ScPbSe3 (Cmc21)

This crystal was derived from ScGeSe3 (Cmc21) by replacing Ge by Pb.

We optimised the atoms and lattice with plane-wave r2SCAN+rVV10 in VASP, keeping the symmetry. For comparison we relaxed it with rev-vdW-DF2 (VASP).

Computing times, on virtual CPUs of a shared Intel Xeon server
Method | k-points | One run
r2SCAN+rVV10 (VASP) | 9×5×9 | 3.9 min on 16 CPUs
rev-vdW-DF2 (VASP) | 9×5×9 | 2.5 min on 8 CPUs
MS-B86bl (VASP) | 9×5×9 | 5.2 min on 6 CPUs
One run is the wall time to compute the 10-atom cell from scratch, at fixed geometry with those k-points, plus any analysis of its bands, orbitals and charges, which differs between methods.

The density of states is a broadened average over interpolated bands, and can be 20% or more from the value at the Fermi level itself.

{"space_group": "Cmc21 (No. 36)", "abc_angstrom": [3.979, 19.374, 6.97], "angles": [90, 90, 90], "sites": [["Sc", "4a", 0, 0.1689, 0.9922], ["Pb", "4a", 0, 0.363, 0.0062], ["Se", "4a", 0, 0.0724, 0.714], ["Se", "4a", 0, 0.252, 0.3164], ["Se", "4a", 0, 0.5907, 0.1286]]}

Method | Formation energy (eV/atom) | Volume per atom (Å³) | Density of states at E_F (states/eV per atom)
r2SCAN+rVV10 | −1.097 | 26.87 | 0.35
rev-vdW-DF2 | −0.944 | 26.79 | 0.43

It has no band gap in r2SCAN+rVV10, and the states at the Fermi level are mainly Se p.